Relaxed structures: In2Al3As3P2

Hydrostatic pressure was applied to In2Al3As3P2. The atoms and the lattice relaxed at each pressure.

In2Al3As3P2 (Imm2), at 2 GPa, relaxed in r2SCAN:
{"group": "Imm2", "cell": {"a": 4.039, "b": 4.039, "c": 28.616}, "sites": [["Al", "2b", 0, 0.5, 0.2059], ["Al", "2b", 0, 0.5, 0.3928], ["Al", "2b", 0, 0.5, 0.8027], ["As", "2a", 0, 0, 0.2543], ["As", "2a", 0, 0, 0.4403], ["As", "2a", 0, 0, 0.6583], ["In", "2b", 0, 0.5, 0.6018], ["In", "2b", 0, 0.5, 0.9967], ["P", "2a", 0, 0, 0.0493], ["P", "2a", 0, 0, 0.8477]]}

In2Al3As3P2 (Imm2), at 2 GPa, relaxed in PBEsol:
{"group": "Imm2", "cell": {"a": 4.033, "b": 4.033, "c": 28.479}, "sites": [["Al", "2b", 0, 0.5, 0.2058], ["Al", "2b", 0, 0.5, 0.3929], ["Al", "2b", 0, 0.5, 0.8029], ["As", "2a", 0, 0, 0.2544], ["As", "2a", 0, 0, 0.4405], ["As", "2a", 0, 0, 0.658], ["In", "2b", 0, 0.5, 0.6016], ["In", "2b", 0, 0.5, 0.9969], ["P", "2a", 0, 0, 0.0492], ["P", "2a", 0, 0, 0.8478]]}

In2Al3As3P2 (Imm2), at 4 GPa, relaxed in r2SCAN:
{"group": "Imm2", "cell": {"a": 4.009, "b": 4.009, "c": 28.387}, "sites": [["Al", "2b", 0, 0.5, 0.206], ["Al", "2b", 0, 0.5, 0.3928], ["Al", "2b", 0, 0.5, 0.8027], ["As", "2a", 0, 0, 0.2544], ["As", "2a", 0, 0, 0.4402], ["As", "2a", 0, 0, 0.6584], ["In", "2b", 0, 0.5, 0.6018], ["In", "2b", 0, 0.5, 0.9967], ["P", "2a", 0, 0, 0.0493], ["P", "2a", 0, 0, 0.8477]]}

In2Al3As3P2 (Imm2), at 4 GPa, relaxed in PBEsol:
{"group": "Imm2", "cell": {"a": 4.002, "b": 4.002, "c": 28.238}, "sites": [["Al", "2a", 0, 0, 0.2059], ["Al", "2a", 0, 0, 0.3928], ["Al", "2a", 0, 0, 0.8029], ["As", "2b", 0, 0.5, 0.2544], ["As", "2b", 0, 0.5, 0.4404], ["As", "2b", 0, 0.5, 0.6581], ["In", "2a", 0, 0, 0.6016], ["In", "2a", 0, 0, 0.9968], ["P", "2b", 0, 0.5, 0.0492], ["P", "2b", 0, 0.5, 0.8478]]}

In2Al3As3P2 (Imm2), at 6 GPa, relaxed in r2SCAN:
{"group": "Imm2", "cell": {"a": 3.981, "b": 3.981, "c": 28.178}, "sites": [["Al", "2a", 0, 0, 0.206], ["Al", "2a", 0, 0, 0.3927], ["Al", "2a", 0, 0, 0.8027], ["As", "2b", 0, 0.5, 0.2544], ["As", "2b", 0, 0.5, 0.4401], ["As", "2b", 0, 0.5, 0.6585], ["In", "2a", 0, 0, 0.6019], ["In", "2a", 0, 0, 0.9967], ["P", "2b", 0, 0.5, 0.0493], ["P", "2b", 0, 0.5, 0.8477]]}

In2Al3As3P2 (Imm2), at 6 GPa, relaxed in PBEsol:
{"group": "Imm2", "cell": {"a": 3.974, "b": 3.974, "c": 28.016}, "sites": [["Al", "2a", 0, 0, 0.206], ["Al", "2a", 0, 0, 0.3927], ["Al", "2a", 0, 0, 0.8029], ["As", "2b", 0, 0.5, 0.2545], ["As", "2b", 0, 0.5, 0.4403], ["As", "2b", 0, 0.5, 0.6583], ["In", "2a", 0, 0, 0.6017], ["In", "2a", 0, 0, 0.9968], ["P", "2b", 0, 0.5, 0.0492], ["P", "2b", 0, 0.5, 0.8478]]}

In2Al3As3P2 (Imm2), at 8 GPa, relaxed in r2SCAN:
{"group": "Imm2", "cell": {"a": 3.955, "b": 3.956, "c": 27.986}, "sites": [["Al", "2b", 0, 0.5, 0.2061], ["Al", "2b", 0, 0.5, 0.3926], ["Al", "2b", 0, 0.5, 0.8028], ["As", "2a", 0, 0, 0.2544], ["As", "2a", 0, 0, 0.44], ["As", "2a", 0, 0, 0.6586], ["In", "2b", 0, 0.5, 0.6019], ["In", "2b", 0, 0.5, 0.9966], ["P", "2a", 0, 0, 0.0493], ["P", "2a", 0, 0, 0.8477]]}

In2Al3As3P2 (Imm2), at 8 GPa, relaxed in PBEsol:
{"group": "Imm2", "cell": {"a": 3.949, "b": 3.949, "c": 27.811}, "sites": [["Al", "2a", 0, 0, 0.206], ["Al", "2a", 0, 0, 0.3926], ["Al", "2a", 0, 0, 0.8029], ["As", "2b", 0, 0.5, 0.2545], ["As", "2b", 0, 0.5, 0.4402], ["As", "2b", 0, 0.5, 0.6584], ["In", "2a", 0, 0, 0.6017], ["In", "2a", 0, 0, 0.9967], ["P", "2b", 0, 0.5, 0.0492], ["P", "2b", 0, 0.5, 0.8478]]}
